Relaxed structures: Pt2Ni3Pb4

Hydrostatic pressure was applied to Pt2Ni3Pb4. The atoms and the lattice relaxed at each pressure.

Pt2Ni3Pb4 (P3m1), relaxed in HSEsol:
{"group": "P3m1", "cell": {"a": 4.25, "c": 10.477}, "sites": [["Ni", "1a", 0, 0, 0.5008], ["Ni", "1a", 0, 0, 0.9985], ["Ni", "1b", "1/3", "2/3", 0.6239], ["Pb", "1b", "1/3", "2/3", 0.3709], ["Pb", "1b", "1/3", "2/3", 0.885], ["Pb", "1c", "2/3", "1/3", 0.1155], ["Pb", "1c", "2/3", "1/3", 0.6092], ["Pt", "1a", 0, 0, 0.2473], ["Pt", "1a", 0, 0, 0.7506]]}

Pt2Ni3Pb4 (P3m1), at 3 GPa, relaxed in r2SCAN:
{"group": "P3m1", "cell": {"a": 4.286, "c": 10.484}, "sites": [["Ni", "1a", 0, 0, 0.5012], ["Ni", "1a", 0, 0, 0.9987], ["Ni", "1b", "1/3", "2/3", 0.6253], ["Pb", "1b", "1/3", "2/3", 0.3694], ["Pb", "1b", "1/3", "2/3", 0.8868], ["Pb", "1c", "2/3", "1/3", 0.115], ["Pb", "1c", "2/3", "1/3", 0.6068], ["Pt", "1a", 0, 0, 0.2472], ["Pt", "1a", 0, 0, 0.7514]]}

Pt2Ni3Pb4 (P3m1), at 3 GPa, relaxed in PBEsol:
{"group": "P3m1", "cell": {"a": 4.265, "c": 10.409}, "sites": [["Ni", "1a", 0, 0, 0.5007], ["Ni", "1a", 0, 0, 0.9985], ["Ni", "1b", "1/3", "2/3", 0.6266], ["Pb", "1b", "1/3", "2/3", 0.3691], ["Pb", "1b", "1/3", "2/3", 0.8878], ["Pb", "1c", "2/3", "1/3", 0.1149], ["Pb", "1c", "2/3", "1/3", 0.6062], ["Pt", "1a", 0, 0, 0.2469], ["Pt", "1a", 0, 0, 0.7511]]}

Pt2Ni3Pb4 (P3m1), at 3 GPa, relaxed in HSE06:
{"group": "P3m1", "cell": {"a": 4.262, "c": 10.502}, "sites": [["Ni", "1a", 0, 0, 0.5005], ["Ni", "1a", 0, 0, 0.9986], ["Ni", "1b", "1/3", "2/3", 0.6242], ["Pb", "1b", "1/3", "2/3", 0.3704], ["Pb", "1b", "1/3", "2/3", 0.8856], ["Pb", "1c", "2/3", "1/3", 0.1155], ["Pb", "1c", "2/3", "1/3", 0.6088], ["Pt", "1a", 0, 0, 0.2472], ["Pt", "1a", 0, 0, 0.751]]}

Pt2Ni3Pb4 (P3m1), at 3 GPa, relaxed in HSEsol:
{"group": "P3m1", "cell": {"a": 4.217, "c": 10.409}, "sites": [["Ni", "1a", 0, 0, 0.5003], ["Ni", "1a", 0, 0, 0.9987], ["Ni", "1b", "1/3", "2/3", 0.6247], ["Pb", "1b", "1/3", "2/3", 0.371], ["Pb", "1b", "1/3", "2/3", 0.886], ["Pb", "1c", "2/3", "1/3", 0.1148], ["Pb", "1c", "2/3", "1/3", 0.6082], ["Pt", "1a", 0, 0, 0.2471], ["Pt", "1a", 0, 0, 0.751]]}

Pt2Ni3Pb4 (P3m1), at 6 GPa, relaxed in r2SCAN:
{"group": "P3m1", "cell": {"a": 4.253, "c": 10.417}, "sites": [["Ni", "1a", 0, 0, 0.5006], ["Ni", "1a", 0, 0, 0.9988], ["Ni", "1b", "1/3", "2/3", 0.6262], ["Pb", "1b", "1/3", "2/3", 0.3695], ["Pb", "1b", "1/3", "2/3", 0.8877], ["Pb", "1c", "2/3", "1/3", 0.1145], ["Pb", "1c", "2/3", "1/3", 0.6058], ["Pt", "1a", 0, 0, 0.247], ["Pt", "1a", 0, 0, 0.7516]]}

Pt2Ni3Pb4 (P3m1), at 6 GPa, relaxed in PBEsol:
{"group": "P3m1", "cell": {"a": 4.233, "c": 10.347}, "sites": [["Ni", "1a", 0, 0, 0.5001], ["Ni", "1a", 0, 0, 0.9986], ["Ni", "1b", "1/3", "2/3", 0.6274], ["Pb", "1b", "1/3", "2/3", 0.3693], ["Pb", "1b", "1/3", "2/3", 0.8886], ["Pb", "1c", "2/3", "1/3", 0.1144], ["Pb", "1c", "2/3", "1/3", 0.6052], ["Pt", "1a", 0, 0, 0.2468], ["Pt", "1a", 0, 0, 0.7514]]}

Pt2Ni3Pb4 (P3m1), at 6 GPa, relaxed in HSE06:
{"group": "P3m1", "cell": {"a": 4.229, "c": 10.434}, "sites": [["Ni", "1a", 0, 0, 0.5], ["Ni", "1a", 0, 0, 0.9988], ["Ni", "1b", "1/3", "2/3", 0.6252], ["Pb", "1b", "1/3", "2/3", 0.3705], ["Pb", "1b", "1/3", "2/3", 0.8866], ["Pb", "1c", "2/3", "1/3", 0.1149], ["Pb", "1c", "2/3", "1/3", 0.6077], ["Pt", "1a", 0, 0, 0.247], ["Pt", "1a", 0, 0, 0.7513]]}

Pt2Ni3Pb4 (P3m1), at 6 GPa, relaxed in HSEsol:
{"group": "P3m1", "cell": {"a": 4.187, "c": 10.347}, "sites": [["Ni", "1a", 0, 0, 0.4998], ["Ni", "1a", 0, 0, 0.9988], ["Ni", "1b", "1/3", "2/3", 0.6256], ["Pb", "1b", "1/3", "2/3", 0.371], ["Pb", "1b", "1/3", "2/3", 0.8869], ["Pb", "1c", "2/3", "1/3", 0.1143], ["Pb", "1c", "2/3", "1/3", 0.6072], ["Pt", "1a", 0, 0, 0.2469], ["Pt", "1a", 0, 0, 0.7512]]}

Pt2Ni3Pb4 (P3m1), at 9 GPa, relaxed in r2SCAN:
{"group": "P3m1", "cell": {"a": 4.223, "c": 10.358}, "sites": [["Ni", "1a", 0, 0, 0.5002], ["Ni", "1a", 0, 0, 0.9988], ["Ni", "1b", "1/3", "2/3", 0.6271], ["Pb", "1b", "1/3", "2/3", 0.3696], ["Pb", "1b", "1/3", "2/3", 0.8884], ["Pb", "1c", "2/3", "1/3", 0.1141], ["Pb", "1c", "2/3", "1/3", 0.6049], ["Pt", "1a", 0, 0, 0.2469], ["Pt", "1a", 0, 0, 0.7518]]}

Pt2Ni3Pb4 (P3m1), at 9 GPa, relaxed in PBEsol:
{"group": "P3m1", "cell": {"a": 4.204, "c": 10.291}, "sites": [["Ni", "1a", 0, 0, 0.4998], ["Ni", "1a", 0, 0, 0.9987], ["Ni", "1b", "1/3", "2/3", 0.6281], ["Pb", "1b", "1/3", "2/3", 0.3694], ["Pb", "1b", "1/3", "2/3", 0.8893], ["Pb", "1c", "2/3", "1/3", 0.1139], ["Pb", "1c", "2/3", "1/3", 0.6042], ["Pt", "1a", 0, 0, 0.2467], ["Pt", "1a", 0, 0, 0.7516]]}

Pt2Ni3Pb4 (P3m1), at 9 GPa, relaxed in HSE06:
{"group": "P3m1", "cell": {"a": 4.2, "c": 10.373}, "sites": [["Ni", "1a", 0, 0, 0.4995], ["Ni", "1a", 0, 0, 0.9989], ["Ni", "1b", "1/3", "2/3", 0.626], ["Pb", "1b", "1/3", "2/3", 0.3706], ["Pb", "1b", "1/3", "2/3", 0.8874], ["Pb", "1c", "2/3", "1/3", 0.1144], ["Pb", "1c", "2/3", "1/3", 0.6067], ["Pt", "1a", 0, 0, 0.2469], ["Pt", "1a", 0, 0, 0.7515]]}

Pt2Ni3Pb4 (P3m1), at 9 GPa, relaxed in HSEsol:
{"group": "P3m1", "cell": {"a": 4.162, "c": 10.289}, "sites": [["Ni", "1a", 0, 0, 0.4995], ["Ni", "1a", 0, 0, 0.9989], ["Ni", "1b", "1/3", "2/3", 0.6264], ["Pb", "1b", "1/3", "2/3", 0.371], ["Pb", "1b", "1/3", "2/3", 0.8877], ["Pb", "1c", "2/3", "1/3", 0.114], ["Pb", "1c", "2/3", "1/3", 0.6059], ["Pt", "1a", 0, 0, 0.2469], ["Pt", "1a", 0, 0, 0.7515]]}
